Crystal record: WAu4 (R-3m)

This crystal was modelled from WPd4 (R-3m) by replacing Pd by Au.

Method
r2SCAN: meta-GGA DFT (our DFT code), gave the structure
PBEsol: plane-wave DFT (our DFT code), relaxed for itself
RPA@r2SCAN: random-phase approximation (VASP), at the r2SCAN geometry
PET-OMat-S: machine-learned potential, relaxed for itself

Computing times, on virtual CPUs of a shared AMD EPYC server
Method | k-points | One run
r2SCAN (our DFT code) | 14×14×14 | 2.2 min on 1 CPU
r2SCAN (VASP) | 14×14×14 | not given
PBEsol (our DFT code) | 14×14×14 | 72 s on 1 CPU
r2SCAN (our DFT code, second run) | 14×14×14 | 79 s on 1 CPU
r2SCAN-L (VASP) | 14×14×14 | not given
HSE06 (our DFT code) | 11×11×11 | 31 s on 16 CPUs
HISS (our DFT code) | 11×11×11 | 27 s on 16 CPUs
RPA@r2SCAN (VASP) | n/a | not given
PET-OMat-S | n/a | under 1 s on 1 CPU
One run is the wall time to compute the 5-atom cell from scratch, at fixed geometry with those k-points, plus any analysis of its bands, orbitals and charges, which differs between methods. The RPA's time for a cell covers about twenty starts of its program, on the primitive cell and several k-meshes, which count as one run.

The RPA's numerical error is about 5 meV per atom in a crystal with a clear gap and 15 in one without, or at times three times that, so it doesn't resolve smaller differences. The density of states is a broadened average over interpolated bands, and can be 20% or more from the value at the Fermi level itself.

Properties
Property | r2SCAN | PBEsol | RPA@r2SCAN | PET-OMat-S
Formation energy (eV/atom) | 0.198 | 0.156 | 0.216 | 0.160
Volume per atom (Å³) | 17.07 | 16.64 | n/a | 17.42
Bulk modulus (GPa) | n/a | 201 | n/a | 156
Density of states at E_F (states/eV per atom) | 0.49 | 0.51 | n/a | n/a
Shear modulus (GPa) | n/a | 25 | n/a | 12
Debye temperature from elasticity (K) | n/a | 152 | n/a | 106
Highest phonon at Γ (cm⁻¹) | 165 | 170 | n/a | 163

It has no band gap in r2SCAN. It has none in HSE06 or HISS either.

Stability
At 0 K, r2SCAN finds no imaginary vibration at the zone centre, though the hybrid HSE06 in our DFT code finds it unstable against strain. In r2SCAN it is unstable against its elements.

Structure
data_WAu4
_symmetry_space_group_name_H-M 'R-3m'
_symmetry_Int_Tables_number 166
_cell_length_a 2.872
_cell_length_b 2.872
_cell_length_c 35.854
_cell_angle_alpha 90
_cell_angle_beta 90
_cell_angle_gamma 120
loop_
_atom_site_label
_atom_site_fract_x
_atom_site_fract_y
_atom_site_fract_z
Au1 0 0 0.2013
Au2 0 0 0.3974
W1 0 0 0